Relaxed structures: VCo7

One point defect at a time was put into VCo7: V vacancy; V-on-Co antisite (next to 12 Co); Co vacancy (next to 10 Co and 2 V). The perfect cell has 32 atoms. Its lattice was held, and the atoms relaxed.

A neutral V vacancy in VCo7 (Fm-3m), 32-atom cell, spin-polarized, relaxed in r2SCAN (doubtful):
{"group": "Pm-3m", "cell": {"a": 7.065}, "sites": [["Co", "1b", 0.5, 0.5, 0.5], ["Co", "3d", 0, 0, 0.5], ["Co", "12i", 0, 0.2459, 0.2459], ["Co", "12j", 0.2501, 0.2501, 0.5], ["V", "3c", 0, 0.5, 0.5]]}

A neutral V vacancy in VCo7 (Fm-3m), 32-atom cell, spin-polarized, relaxed in PBEsol (doubtful):
{"group": "Pm-3m", "cell": {"a": 6.953}, "sites": [["Co", "1b", 0.5, 0.5, 0.5], ["Co", "3d", 0, 0, 0.5], ["Co", "12i", 0, 0.2441, 0.2441], ["Co", "12j", 0.2499, 0.2499, 0.5], ["V", "3c", 0, 0.5, 0.5]]}

A neutral V vacancy in VCo7 (Fm-3m), 32-atom cell, spin-polarized, relaxed in r2SCAN+rVV10 (doubtful):
{"group": "Pm-3m", "cell": {"a": 7.036}, "sites": [["Co", "1b", 0.5, 0.5, 0.5], ["Co", "3d", 0, 0, 0.5], ["Co", "12i", 0, 0.2456, 0.2456], ["Co", "12j", 0.2501, 0.2501, 0.5], ["V", "3c", 0, 0.5, 0.5]]}

A neutral V-on-Co antisite (next to 12 Co) in VCo7 (Fm-3m), 32-atom cell, spin-polarized, relaxed in r2SCAN (doubtful):
{"group": "Pm-3m", "cell": {"a": 7.065}, "sites": [["Co", "3d", 0, 0, 0.5], ["Co", "12i", 0, 0.2496, 0.2496], ["Co", "12j", 0.2479, 0.2479, 0.5], ["V", "1a", 0, 0, 0], ["V", "1b", 0.5, 0.5, 0.5], ["V", "3c", 0, 0.5, 0.5]]}

A neutral V-on-Co antisite (next to 12 Co) in VCo7 (Fm-3m), 32-atom cell, spin-polarized, relaxed in PBEsol (doubtful):
{"group": "Pm-3m", "cell": {"a": 6.953}, "sites": [["Co", "3d", 0, 0, 0.5], ["Co", "12i", 0, 0.2496, 0.2496], ["Co", "12j", 0.2484, 0.2484, 0.5], ["V", "1a", 0, 0, 0], ["V", "1b", 0.5, 0.5, 0.5], ["V", "3c", 0, 0.5, 0.5]]}

A neutral V-on-Co antisite (next to 12 Co) in VCo7 (Fm-3m), 32-atom cell, spin-polarized, relaxed in r2SCAN+rVV10 (doubtful):
{"group": "Pm-3m", "cell": {"a": 7.036}, "sites": [["Co", "3d", 0, 0, 0.5], ["Co", "12i", 0, 0.2495, 0.2495], ["Co", "12j", 0.2478, 0.2478, 0.5], ["V", "1a", 0, 0, 0], ["V", "1b", 0.5, 0.5, 0.5], ["V", "3c", 0, 0.5, 0.5]]}

A neutral Co vacancy (next to 10 Co and 2 V) in VCo7 (Fm-3m), 32-atom cell, spin-polarized, relaxed in r2SCAN (doubtful):
{"group": "Cmmm", "cell": {"a": 9.992, "b": 9.992, "c": 7.065}, "sites": [["Co", "2b", 0, 0.5, 0], ["Co", "2c", 0, 0.5, 0.5], ["Co", "2d", 0, 0, 0.5], ["Co", "4e", 0.25, 0.25, 0], ["Co", "4f", 0.25, 0.25, 0.5], ["Co", "4g", 0.2438, 0, 0], ["Co", "4j", 0, 0.2519, 0.5], ["Co", "16r", 0.125, 0.1247, 0.252], ["Co", "16r", 0.1251, 0.3751, 0.2484], ["V", "4h", 0.2487, 0.5, 0.5], ["V", "4i", 0, 0.2395, 0]]}

A neutral Co vacancy (next to 10 Co and 2 V) in VCo7 (Fm-3m), 32-atom cell, spin-polarized, relaxed in PBEsol (doubtful):
{"group": "Cmmm", "cell": {"a": 9.833, "b": 9.833, "c": 6.953}, "sites": [["Co", "2b", 0, 0.5, 0], ["Co", "2c", 0, 0.5, 0.5], ["Co", "2d", 0, 0, 0.5], ["Co", "4e", 0.25, 0.25, 0], ["Co", "4f", 0.25, 0.25, 0.5], ["Co", "4g", 0.2441, 0, 0], ["Co", "4j", 0, 0.2509, 0.5], ["Co", "16r", 0.1238, 0.1237, 0.249], ["Co", "16r", 0.1247, 0.3746, 0.2484], ["V", "4h", 0.2478, 0.5, 0.5], ["V", "4i", 0, 0.2406, 0]]}

A neutral Co vacancy (next to 10 Co and 2 V) in VCo7 (Fm-3m), 32-atom cell, spin-polarized, relaxed in r2SCAN+rVV10 (doubtful):
{"group": "Cmmm", "cell": {"a": 9.951, "b": 9.951, "c": 7.036}, "sites": [["Co", "2b", 0, 0.5, 0], ["Co", "2c", 0, 0.5, 0.5], ["Co", "2d", 0, 0, 0.5], ["Co", "4e", 0.25, 0.25, 0], ["Co", "4f", 0.25, 0.25, 0.5], ["Co", "4g", 0.2436, 0, 0], ["Co", "4j", 0, 0.2519, 0.5], ["Co", "16r", 0.1248, 0.1245, 0.2517], ["Co", "16r", 0.125, 0.3751, 0.2483], ["V", "4h", 0.2485, 0.5, 0.5], ["V", "4i", 0, 0.2394, 0]]}
